Relaxed structures: Ta6CoC3S6

One point defect at a time was put into Ta6CoC3S6: C vacancy (site 1 of 2); S vacancy (site 2 of 2); Ta vacancy (6-fold site). The perfect cell has 32 atoms. Its lattice was held, and the atoms relaxed.

Ta6CoC3S6 (C2/m), spin-polarized, relaxed in r2SCAN:
{"group": "C2/m", "cell": {"a": 5.719, "b": 9.904, "c": 8.687, "beta": 102.73}, "sites": [["C", "2d", 0, 0.5, 0.5], ["C", "4h", 0, 0.1678, 0.5], ["Co", "2a", 0, 0, 0], ["S", "4i", 0.2221, 0.5, 0.1712], ["S", "8j", 0.2243, 0.1672, 0.1722], ["Ta", "4i", 0.1205, 0, 0.3646], ["Ta", "8j", 0.1215, 0.3338, 0.3636]]}

A neutral C vacancy (site 1 of 2) in Ta6CoC3S6 (C2/m), 32-atom cell, spin-polarized, relaxed in r2SCAN:
{"group": "C2/m", "cell": {"a": 5.719, "b": 9.904, "c": 17.052, "beta": 96.37}, "sites": [["C", "2b", 0, 0.5, 0], ["C", "4g", 0, 0.168, 0], ["C", "4h", 0, 0.3337, 0.5], ["Co", "4i", 0.2491, 0, 0.2519], ["S", "4i", 0.1068, 0.5, 0.3372], ["S", "4i", 0.1132, 0, 0.8354], ["S", "8j", 0.1056, 0.1663, 0.3355], ["S", "8j", 0.1123, 0.3332, 0.836], ["Ta", "4i", 0.1884, 0, 0.0673], ["Ta", "4i", 0.1889, 0.5, 0.5693], ["Ta", "8j", 0.1895, 0.3336, 0.0683], ["Ta", "8j", 0.1988, 0.1723, 0.571]]}

A neutral C vacancy (site 1 of 2) in Ta6CoC3S6 (C2/m), 32-atom cell, spin-polarized, relaxed in PBEsol:
{"group": "C2/m", "cell": {"a": 5.65, "b": 9.79, "c": 16.587, "beta": 96.54}, "sites": [["C", "2b", 0, 0.5, 0], ["C", "4g", 0, 0.1693, 0], ["C", "4h", 0, 0.3331, 0.5], ["Co", "4i", 0.2499, 0, 0.2516], ["S", "4i", 0.1054, 0.5, 0.3315], ["S", "4i", 0.1097, 0, 0.8291], ["S", "8j", 0.1071, 0.1656, 0.3301], ["S", "8j", 0.1104, 0.3339, 0.8301], ["Ta", "4i", 0.187, 0.5, 0.571], ["Ta", "4i", 0.1889, 0, 0.0683], ["Ta", "8j", 0.1905, 0.3334, 0.0709], ["Ta", "8j", 0.1985, 0.1725, 0.5733]]}

A neutral S vacancy (site 2 of 2) in Ta6CoC3S6 (C2/m), 32-atom cell, spin-polarized, relaxed in r2SCAN:
31
Lattice="-5.7193 0 0.0027 -2.8597 4.952 0.0013 -1.8992 0 -16.9461" pbc="T T T"
S -3.803 0.02 -15.529
S -3.792 3.314 -15.526
Ta -4.663 1.676 -13.856
Ta -7.644 3.399 -13.854
Ta -4.791 4.902 -13.858
C -5.69 0.012 -12.742
C -2.854 1.68 -12.743
C -5.694 3.331 -12.733
Ta -6.656 1.667 -11.6
Ta -3.792 0.023 -11.529
Ta -3.795 3.325 -11.523
S -1.872 0.037 -9.942
S -4.77 1.677 -9.944
S -7.601 3.299 -9.945
Co -3.809 0.002 -8.456
S -2.864 1.643 -6.993
S -5.723 3.285 -6.993
S -8.592 4.937 -6.999
Ta -6.678 1.632 -5.369
Ta -3.82 3.29 -5.368
Ta -6.685 4.936 -5.357
C -4.775 1.645 -4.211
C -7.635 3.275 -4.211
C -4.772 4.936 -4.212
Ta -2.87 1.628 -3.061
Ta -5.732 3.289 -3.059
Ta -8.583 4.934 -3.061
S -6.678 1.643 -1.422
S -3.837 3.258 -1.434
S -6.674 4.944 -1.413
Co -2.894 4.893 -0.08

A neutral S vacancy (site 2 of 2) in Ta6CoC3S6 (C2/m), 32-atom cell, spin-polarized, relaxed in PBEsol:
31
Lattice="-5.6498 0 -0.001 -2.8249 4.895 -0.0005 -1.8869 0 -16.4796" pbc="T T T"
S -3.745 0.015 -15.227
S -3.773 3.295 -15.222
Ta -4.614 1.673 -13.546
Ta -7.55 3.373 -13.545
Ta -4.727 4.878 -13.547
C -5.622 0.034 -12.425
C -2.818 1.689 -12.425
C -5.627 3.301 -12.423
Ta -6.578 1.663 -11.274
Ta -3.747 0.036 -11.216
Ta -3.757 3.301 -11.198
S -1.858 0.049 -9.599
S -4.714 1.667 -9.605
S -7.512 3.28 -9.611
Co -3.762 0.003 -8.211
S -2.83 1.618 -6.879
S -5.657 3.239 -6.883
S -8.489 4.874 -6.891
Ta -6.61 1.609 -5.243
Ta -3.778 3.234 -5.245
Ta -6.602 4.865 -5.225
C -4.726 1.615 -4.076
C -7.548 3.22 -4.076
C -4.72 4.868 -4.076
Ta -2.842 1.604 -2.912
Ta -5.665 3.239 -2.916
Ta -8.491 4.854 -2.935
S -6.586 1.609 -1.257
S -3.807 3.193 -1.277
S -6.611 4.887 -1.243
Co -2.882 4.797 -0.097

A neutral Ta vacancy (6-fold site) in Ta6CoC3S6 (C2/m), 32-atom cell, spin-polarized, relaxed in PBEsol:
31
Lattice="-5.6498 0 -0.001 -2.8249 4.895 -0.0005 -1.8869 0 -16.4796" pbc="T T T"
Co -1.892 0.003 -16.415
S -6.702 1.681 -15.138
S -3.679 3.32 -15.145
S -6.591 4.778 -15.141
Ta -4.72 1.629 -13.561
Ta -4.706 4.884 -13.547
C -5.67 0.03 -12.374
C -2.871 1.589 -12.362
C -5.614 3.229 -12.372
Ta -6.661 4.768 -11.279
Ta -6.653 1.721 -11.235
Ta -3.655 3.259 -11.234
S -4.705 1.606 -9.605
S -4.736 4.885 -9.611
S -7.545 3.247 -9.53
Co -3.759 0.007 -8.267
S -5.631 0.013 -6.938
S -2.826 1.629 -6.913
S -5.65 3.29 -6.915
Ta -6.583 1.636 -5.28
Ta -3.755 3.28 -5.279
Ta -3.774 0.012 -5.233
C -1.881 0.011 -4.108
C -4.702 1.677 -4.108
C -7.529 3.238 -4.108
Ta -5.637 0.009 -2.977
Ta -2.825 1.637 -2.929
Ta -5.65 3.276 -2.933
S -3.778 0.012 -1.28
S -6.583 1.625 -1.299
S -3.756 3.284 -1.299
